Relaxed structures: MoReSn2S8

Biaxial strain was applied to MoReSn2S8 in the (0001) plane. Positive strain is tensile. The atoms and the rest of the lattice relaxed, so that the only stress is the imposed one.

MoReSn2S8 (P3m1), -1% biaxial strain in the (0001) plane, relaxed in PBE+D3(BJ) (VASP):
{"group": "P3m1", "cell": {"a": 3.359, "c": 23.664}, "sites": [["Mo", "1a", 0, 0, 0.3719], ["Re", "1b", "1/3", "2/3", 0.1259], ["S", "1a", 0, 0, 0.0655], ["S", "1a", 0, 0, 0.1861], ["S", "1a", 0, 0, 0.5539], ["S", "1a", 0, 0, 0.6932], ["S", "1b", "1/3", "2/3", 0.3087], ["S", "1b", "1/3", "2/3", 0.4354], ["S", "1b", "1/3", "2/3", 0.8089], ["S", "1b", "1/3", "2/3", 0.9484], ["Sn", "1a", 0, 0, 0.8783], ["Sn", "1b", "1/3", "2/3", 0.6237]]}

MoReSn2S8 (P3m1), -2% biaxial strain in the (0001) plane, relaxed in PBE+D3(BJ) (VASP):
{"group": "P3m1", "cell": {"a": 3.325, "c": 23.741}, "sites": [["Mo", "1a", 0, 0, 0.3719], ["Re", "1b", "1/3", "2/3", 0.1258], ["S", "1a", 0, 0, 0.0651], ["S", "1a", 0, 0, 0.1863], ["S", "1a", 0, 0, 0.5539], ["S", "1a", 0, 0, 0.6933], ["S", "1b", "1/3", "2/3", 0.3085], ["S", "1b", "1/3", "2/3", 0.4357], ["S", "1b", "1/3", "2/3", 0.8089], ["S", "1b", "1/3", "2/3", 0.9486], ["Sn", "1a", 0, 0, 0.8784], ["Sn", "1b", "1/3", "2/3", 0.6237]]}

MoReSn2S8 (P3m1), -3% biaxial strain in the (0001) plane, relaxed in PBE+D3(BJ) (VASP):
{"group": "P3m1", "cell": {"a": 3.291, "c": 23.809}, "sites": [["Mo", "1a", 0, 0, 0.372], ["Re", "1b", "1/3", "2/3", 0.1256], ["S", "1a", 0, 0, 0.0645], ["S", "1a", 0, 0, 0.1865], ["S", "1a", 0, 0, 0.5538], ["S", "1a", 0, 0, 0.6935], ["S", "1b", "1/3", "2/3", 0.3083], ["S", "1b", "1/3", "2/3", 0.436], ["S", "1b", "1/3", "2/3", 0.8088], ["S", "1b", "1/3", "2/3", 0.9489], ["Sn", "1a", 0, 0, 0.8784], ["Sn", "1b", "1/3", "2/3", 0.6238]]}

MoReSn2S8 (P3m1), -3% biaxial strain in the (0001) plane, other dimensions held, relaxed in PBE+D3(BJ) (VASP):
{"group": "P3m1", "cell": {"a": 3.291, "c": 23.583}, "sites": [["Mo", "1a", 0, 0, 0.3721], ["Re", "1b", "1/3", "2/3", 0.1256], ["S", "1a", 0, 0, 0.0639], ["S", "1a", 0, 0, 0.187], ["S", "1a", 0, 0, 0.5533], ["S", "1a", 0, 0, 0.6942], ["S", "1b", "1/3", "2/3", 0.3078], ["S", "1b", "1/3", "2/3", 0.4366], ["S", "1b", "1/3", "2/3", 0.808], ["S", "1b", "1/3", "2/3", 0.9493], ["Sn", "1a", 0, 0, 0.8782], ["Sn", "1b", "1/3", "2/3", 0.6239]]}
